Relaxed structures: Ti4C3

In Ti4C3, one Ti atom in 16 (site 2 of 2) was replaced by Zn, Cd or Hg. All runs used one cell of 28 atoms, in which the atoms and the lattice relaxed.

Zn substituting for Ti (site 2 of 2) in Ti4C3 (R-3m), 1 in 16, relaxed in PBEsol (Quantum ESPRESSO):
{"group": "R3m", "cell": {"a": 7.069, "c": 23.817}, "sites": [["C", "3a", 0, 0, 0.2917], ["C", "3a", 0, 0, 0.4979], ["C", "3a", 0, 0, 0.7115], ["C", "9b", 0.001, 0.5005, 0.7121], ["C", "9b", 0.0018, 0.5009, 0.4984], ["C", "9b", 0.1673, 0.3346, 0.6208], ["Ti", "3a", 0, 0, 0.378], ["Ti", "3a", 0, 0, 0.6235], ["Ti", "3a", 0, 0, 0.796], ["Ti", "9b", 0.0004, 0.5002, 0.3756], ["Ti", "9b", 0.0012, 0.5006, 0.2023], ["Ti", "9b", 0.0139, 0.5069, 0.7979], ["Ti", "9b", 0.1682, 0.3364, 0.9576], ["Zn", "3a", 0, 0, 0.2071]]}

Cd substituting for Ti (site 2 of 2) in Ti4C3 (R-3m), 1 in 16, relaxed in PBEsol (Quantum ESPRESSO):
{"group": "R3m", "cell": {"a": 7.053, "c": 24.4}, "sites": [["C", "3a", 0, 0, 0.2968], ["C", "3a", 0, 0, 0.4998], ["C", "3a", 0, 0, 0.7105], ["C", "9b", 0.0011, 0.5006, 0.7129], ["C", "9b", 0.0075, 0.5038, 0.4919], ["C", "9b", 0.1674, 0.3349, 0.6207], ["Cd", "3a", 0, 0, 0.2086], ["Ti", "3a", 0, 0, 0.3787], ["Ti", "3a", 0, 0, 0.6245], ["Ti", "3a", 0, 0, 0.7936], ["Ti", "9b", 0.0008, 0.5004, 0.3762], ["Ti", "9b", 0.0052, 0.5026, 0.7966], ["Ti", "9b", 0.167, 0.3341, 0.9615], ["Ti", "9b", 0.1695, 0.3389, 0.536]]}

Hg substituting for Ti (site 2 of 2) in Ti4C3 (R-3m), 1 in 16, relaxed in PBEsol (Quantum ESPRESSO):
{"group": "R3m", "cell": {"a": 7.055, "c": 24.443}, "sites": [["C", "3a", 0, 0, 0.2898], ["C", "3a", 0, 0, 0.5001], ["C", "3a", 0, 0, 0.7024], ["C", "9b", 0.0016, 0.5008, 0.7127], ["C", "9b", 0.1673, 0.3347, 0.6203], ["C", "9b", 0.1709, 0.3417, 0.8432], ["Hg", "3a", 0, 0, 0.7892], ["Ti", "3a", 0, 0, 0.2068], ["Ti", "3a", 0, 0, 0.3753], ["Ti", "3a", 0, 0, 0.621], ["Ti", "9b", 0.0073, 0.5037, 0.7975], ["Ti", "9b", 0.167, 0.3341, 0.7047], ["Ti", "9b", 0.1672, 0.3344, 0.9568], ["Ti", "9b", 0.1694, 0.3388, 0.5367]]}
